Relaxed structures: YLuAl2O6

Hydrostatic pressure was applied to YLuAl2O6. The atoms and the lattice relaxed at each pressure.

YLuAl2O6 (P-3m1), at 5 GPa, relaxed in PBEsol (VASP):
{"group": "P-3m1", "cell": {"a": 3.367, "c": 11.294}, "sites": [["Al", "2d", "1/3", "2/3", 0.2534], ["Lu", "1b", 0, 0, 0.5], ["O", "2c", 0, 0, 0.2537], ["O", "2d", "1/3", "2/3", 0.0933], ["O", "2d", "1/3", "2/3", 0.4128], ["Y", "1a", 0, 0, 0]]}

YLuAl2O6 (P-3m1), at 10 GPa, relaxed in PBEsol (VASP):
{"group": "P-3m1", "cell": {"a": 3.34, "c": 11.222}, "sites": [["Al", "2d", "1/3", "2/3", 0.2534], ["Lu", "1b", 0, 0, 0.5], ["O", "2c", 0, 0, 0.2536], ["O", "2d", "1/3", "2/3", 0.0934], ["O", "2d", "1/3", "2/3", 0.4128], ["Y", "1a", 0, 0, 0]]}

YLuAl2O6 (P-3m1), at 20 GPa, relaxed in PBEsol (VASP):
{"group": "P-3m1", "cell": {"a": 3.293, "c": 11.093}, "sites": [["Al", "2d", "1/3", "2/3", 0.2534], ["Lu", "1b", 0, 0, 0.5], ["O", "2c", 0, 0, 0.2536], ["O", "2d", "1/3", "2/3", 0.0935], ["O", "2d", "1/3", "2/3", 0.4127], ["Y", "1a", 0, 0, 0]]}
